Relaxed structures: Cu5FeSe6

Biaxial strain was applied to Cu5FeSe6 in the (0001) plane. Positive strain is tensile. The atoms and the rest of the lattice relaxed, so that the only stress is the imposed one.

Cu5FeSe6 (P3m1), -3% biaxial strain in the (0001) plane, spin-polarized, relaxed in PBEsol (VASP):
{"group": "P3m1", "cell": {"a": 3.723, "c": 18.217}, "sites": [["Cu", "1b", "1/3", "2/3", 0.3876], ["Cu", "1b", "1/3", "2/3", 0.7944], ["Cu", "1c", "2/3", "1/3", 0.2041], ["Cu", "1c", "2/3", "1/3", 0.6096], ["Cu", "1c", "2/3", "1/3", 0.8743], ["Fe", "1b", "1/3", "2/3", 0.1282], ["Se", "1a", 0, 0, 0.0898], ["Se", "1a", 0, 0, 0.4308], ["Se", "1a", 0, 0, 0.5637], ["Se", "1a", 0, 0, 0.9222], ["Se", "1b", "1/3", "2/3", 0.2581], ["Se", "1c", "2/3", "1/3", 0.7372]]}

Cu5FeSe6 (P3m1), +1.5% biaxial strain in the (0001) plane, spin-polarized, relaxed in PBEsol (VASP):
{"group": "P3m1", "cell": {"a": 3.895, "c": 17.413}, "sites": [["Cu", "1b", "1/3", "2/3", 0.3929], ["Cu", "1b", "1/3", "2/3", 0.7917], ["Cu", "1c", "2/3", "1/3", 0.205], ["Cu", "1c", "2/3", "1/3", 0.6073], ["Cu", "1c", "2/3", "1/3", 0.8832], ["Fe", "1b", "1/3", "2/3", 0.1208], ["Se", "1a", 0, 0, 0.0765], ["Se", "1a", 0, 0, 0.4293], ["Se", "1a", 0, 0, 0.569], ["Se", "1a", 0, 0, 0.9253], ["Se", "1b", "1/3", "2/3", 0.2555], ["Se", "1c", "2/3", "1/3", 0.7435]]}

Cu5FeSe6 (P3m1), +3% biaxial strain in the (0001) plane, spin-polarized, relaxed in PBEsol (VASP):
{"group": "P3m1", "cell": {"a": 3.953, "c": 17.228}, "sites": [["Cu", "1b", "1/3", "2/3", 0.3945], ["Cu", "1b", "1/3", "2/3", 0.7878], ["Cu", "1c", "2/3", "1/3", 0.2071], ["Cu", "1c", "2/3", "1/3", 0.6061], ["Cu", "1c", "2/3", "1/3", 0.8855], ["Fe", "1b", "1/3", "2/3", 0.1189], ["Se", "1a", 0, 0, 0.0757], ["Se", "1a", 0, 0, 0.4288], ["Se", "1a", 0, 0, 0.57], ["Se", "1a", 0, 0, 0.9259], ["Se", "1b", "1/3", "2/3", 0.2548], ["Se", "1c", "2/3", "1/3", 0.7448]]}

Cu5FeSe6 (P3m1), +3% biaxial strain in the (0001) plane, other dimensions held, spin-polarized, relaxed in PBEsol (VASP):
{"group": "P3m1", "cell": {"a": 3.953, "c": 17.594}, "sites": [["Cu", "1b", "1/3", "2/3", 0.3941], ["Cu", "1b", "1/3", "2/3", 0.7873], ["Cu", "1c", "2/3", "1/3", 0.208], ["Cu", "1c", "2/3", "1/3", 0.607], ["Cu", "1c", "2/3", "1/3", 0.8835], ["Fe", "1b", "1/3", "2/3", 0.1215], ["Se", "1a", 0, 0, 0.0753], ["Se", "1a", 0, 0, 0.4298], ["Se", "1a", 0, 0, 0.5691], ["Se", "1a", 0, 0, 0.9249], ["Se", "1b", "1/3", "2/3", 0.2554], ["Se", "1c", "2/3", "1/3", 0.7441]]}
